Relaxed structures: ScGeSbTe4

Biaxial strain was applied to ScGeSbTe4 in the (0001) plane. Positive strain is tensile. The atoms and the rest of the lattice relaxed, so that the only stress is the imposed one.

ScGeSbTe4 (R3m), relaxed in r2SCAN+rVV10:
{"group": "R3m", "cell": {"a": 4.172, "c": 41.95}, "sites": [["Ge", "3a", 0, 0, 0.5705], ["Sb", "3a", 0, 0, 0.4265], ["Sc", "3a", 0, 0, 0.9987], ["Te", "3a", 0, 0, 0.1335], ["Te", "3a", 0, 0, 0.2941], ["Te", "3a", 0, 0, 0.7074], ["Te", "3a", 0, 0, 0.8694]]}

ScGeSbTe4 (R3m), relaxed in rVV10:
{"group": "R3m", "cell": {"a": 4.257, "c": 42.042}, "sites": [["Ge", "3a", 0, 0, 0.4301], ["Sb", "3a", 0, 0, 0.5722], ["Sc", "3a", 0, 0, 0.0015], ["Te", "3a", 0, 0, 0.1319], ["Te", "3a", 0, 0, 0.2933], ["Te", "3a", 0, 0, 0.7061], ["Te", "3a", 0, 0, 0.8648]]}

ScGeSbTe4 (R3m), -2% biaxial strain in the (0001) plane, relaxed in r2SCAN+rVV10:
{"group": "R3m", "cell": {"a": 4.088, "c": 42.816}, "sites": [["Ge", "3a", 0, 0, 0.4291], ["Sb", "3a", 0, 0, 0.5741], ["Sc", "3a", 0, 0, 0.0012], ["Te", "3a", 0, 0, 0.1303], ["Te", "3a", 0, 0, 0.2925], ["Te", "3a", 0, 0, 0.7058], ["Te", "3a", 0, 0, 0.867]]}

ScGeSbTe4 (R3m), -2% biaxial strain in the (0001) plane, relaxed in rVV10:
{"group": "R3m", "cell": {"a": 4.172, "c": 42.9}, "sites": [["Ge", "3a", 0, 0, 0.4297], ["Sb", "3a", 0, 0, 0.5728], ["Sc", "3a", 0, 0, 0.0014], ["Te", "3a", 0, 0, 0.1317], ["Te", "3a", 0, 0, 0.2931], ["Te", "3a", 0, 0, 0.7061], ["Te", "3a", 0, 0, 0.8653]]}

ScGeSbTe4 (R3m), -1% biaxial strain in the (0001) plane, relaxed in r2SCAN+rVV10:
{"group": "R3m", "cell": {"a": 4.13, "c": 42.362}, "sites": [["Ge", "3a", 0, 0, 0.4293], ["Sb", "3a", 0, 0, 0.5738], ["Sc", "3a", 0, 0, 0.0013], ["Te", "3a", 0, 0, 0.1305], ["Te", "3a", 0, 0, 0.2926], ["Te", "3a", 0, 0, 0.7059], ["Te", "3a", 0, 0, 0.8667]]}

ScGeSbTe4 (R3m), -1% biaxial strain in the (0001) plane, relaxed in rVV10:
{"group": "R3m", "cell": {"a": 4.214, "c": 42.462}, "sites": [["Ge", "3a", 0, 0, 0.4299], ["Sb", "3a", 0, 0, 0.5725], ["Sc", "3a", 0, 0, 0.0014], ["Te", "3a", 0, 0, 0.1318], ["Te", "3a", 0, 0, 0.2932], ["Te", "3a", 0, 0, 0.7061], ["Te", "3a", 0, 0, 0.865]]}

ScGeSbTe4 (R3m), +1% biaxial strain in the (0001) plane, relaxed in r2SCAN+rVV10:
{"group": "R3m", "cell": {"a": 4.214, "c": 41.521}, "sites": [["Ge", "3a", 0, 0, 0.4297], ["Sb", "3a", 0, 0, 0.5732], ["Sc", "3a", 0, 0, 0.0014], ["Te", "3a", 0, 0, 0.1308], ["Te", "3a", 0, 0, 0.2927], ["Te", "3a", 0, 0, 0.7059], ["Te", "3a", 0, 0, 0.8663]]}

ScGeSbTe4 (R3m), +1% biaxial strain in the (0001) plane, relaxed in rVV10:
{"group": "R3m", "cell": {"a": 4.3, "c": 41.635}, "sites": [["Ge", "3a", 0, 0, 0.5697], ["Sb", "3a", 0, 0, 0.428], ["Sc", "3a", 0, 0, 0.9984], ["Te", "3a", 0, 0, 0.1353], ["Te", "3a", 0, 0, 0.2939], ["Te", "3a", 0, 0, 0.7066], ["Te", "3a", 0, 0, 0.868]]}

ScGeSbTe4 (R3m), +2% biaxial strain in the (0001) plane, relaxed in r2SCAN+rVV10:
{"group": "R3m", "cell": {"a": 4.255, "c": 41.113}, "sites": [["Ge", "3a", 0, 0, 0.5701], ["Sb", "3a", 0, 0, 0.4271], ["Sc", "3a", 0, 0, 0.9985], ["Te", "3a", 0, 0, 0.1339], ["Te", "3a", 0, 0, 0.2941], ["Te", "3a", 0, 0, 0.7072], ["Te", "3a", 0, 0, 0.8691]]}

ScGeSbTe4 (R3m), +2% biaxial strain in the (0001) plane, relaxed in rVV10:
{"group": "R3m", "cell": {"a": 4.342, "c": 41.222}, "sites": [["Ge", "3a", 0, 0, 0.4304], ["Sb", "3a", 0, 0, 0.5718], ["Sc", "3a", 0, 0, 0.0017], ["Te", "3a", 0, 0, 0.1321], ["Te", "3a", 0, 0, 0.2935], ["Te", "3a", 0, 0, 0.7061], ["Te", "3a", 0, 0, 0.8645]]}

ScGeSbTe4 (R3m), +2% biaxial strain in the (0001) plane, other dimensions held, relaxed in r2SCAN+rVV10:
{"group": "R3m", "cell": {"a": 4.255, "c": 41.929}, "sites": [["Ge", "3a", 0, 0, 0.5701], ["Sb", "3a", 0, 0, 0.4261], ["Sc", "3a", 0, 0, 0.9989], ["Te", "3a", 0, 0, 0.1323], ["Te", "3a", 0, 0, 0.2954], ["Te", "3a", 0, 0, 0.7074], ["Te", "3a", 0, 0, 0.8697]]}

ScGeSbTe4 (R3m), +2% biaxial strain in the (0001) plane, other dimensions held, relaxed in rVV10:
{"group": "R3m", "cell": {"a": 4.342, "c": 42.05}, "sites": [["Ge", "3a", 0, 0, 0.4305], ["Sb", "3a", 0, 0, 0.5725], ["Sc", "3a", 0, 0, 0.0013], ["Te", "3a", 0, 0, 0.1316], ["Te", "3a", 0, 0, 0.2933], ["Te", "3a", 0, 0, 0.705], ["Te", "3a", 0, 0, 0.8658]]}
